Relaxed structures: Ti2C

In Ti2C, one Ti atom in 16 was replaced by Fe, Cu or Ru. All runs used one cell of 24 atoms, in which the atoms and the lattice relaxed.

Fe substituting for Ti in Ti2C (I41/amd), 1 in 16, spin-polarized, relaxed in PBEsol:
24
Lattice="0 4.2405 -4.2405 0.0036 4.2487 4.2487 8.4747 0.0036 0.0036" pbc="T T T"
Ti 5.255 3.225 -3.198
Ti 1.1 3.143 -3.138
C 3.181 3.19 -3.135
Fe 3.033 3.028 -1.213
Ti 1.1 1.103 -1.097
C 3.181 1.105 -1.05
C 1.106 3.185 -1.056
Ti 5.317 5.333 -1.099
C 7.423 5.304 -1.054
Ti 5.255 1.043 -1.016
Ti 7.514 3.224 -1.017
Ti 1.052 5.267 -1.019
Ti 1.052 3.221 1.026
Ti 7.456 5.262 1.021
Ti 3.218 1.051 1.051
C 5.29 1.068 1.068
Ti 7.372 1.112 1.112
Ti 5.317 3.141 1.093
C 7.423 3.187 1.064
C 1.07 5.305 1.065
Ti 3.136 5.329 1.089
Ti 7.37 3.142 3.142
C 5.293 3.196 3.196
Ti 3.213 3.283 3.283

Cu substituting for Ti in Ti2C (I41/amd), 1 in 16, relaxed in PBEsol:
24
Lattice="0 4.2588 -4.2588 -0.005 4.2557 4.2557 8.4903 -0.005 -0.005" pbc="T T T"
Ti 5.253 3.232 -3.226
Ti 1.12 3.152 -3.129
Ti 1.12 1.13 -1.107
Cu 3.138 3.131 -1.128
C 1.05 3.197 -1.062
C 7.433 5.317 -1.074
Ti 5.33 5.352 -1.118
Ti 5.253 1.032 -1.027
Ti 7.466 3.234 -1.025
Ti 1.041 5.269 -1.025
Ti 3.216 1.03 1.03
Ti 1.041 3.233 1.01
Ti 7.463 5.27 1.011
C 3.178 7.455 1.041
C 5.287 1.062 1.062
Ti 7.375 1.106 1.106
Ti 5.33 3.14 1.093
C 7.433 3.185 1.058
C 1.073 5.321 1.063
Ti 3.139 5.363 1.104
Ti 7.387 3.143 3.143
Ti 3.224 3.236 3.236
C 5.302 3.193 3.193
C 3.178 5.3 3.196

Ru substituting for Ti in Ti2C (I41/amd), 1 in 16, relaxed in PBEsol:
24
Lattice="0 4.2419 -4.2419 -0.0114 4.2374 4.2374 8.5063 -0.0113 -0.0113" pbc="T T T"
C 3.197 3.176 -3.171
Ti 5.279 3.206 -3.22
Ti 1.117 3.148 -3.138
Ti 1.117 1.104 -1.094
C 3.197 1.071 -1.066
Ru 3.159 3.134 -1.108
C 1.086 3.185 -1.057
Ti 5.315 5.297 -1.119
C 7.431 5.283 -1.074
Ti 5.279 1.022 -1.035
Ti 7.534 3.205 -1.037
Ti 1.028 5.273 -1.027
Ti 3.235 1.047 1.047
C 5.311 1.049 1.049
Ti 1.028 3.215 1.031
C 7.431 3.168 1.041
Ti 7.469 5.244 1.002
Ti 7.385 1.092 1.092
Ti 5.315 3.123 1.055
C 1.055 5.305 1.063
Ti 3.131 5.293 1.051
Ti 7.369 3.119 3.119
C 5.291 3.167 3.167
Ti 3.212 3.254 3.254
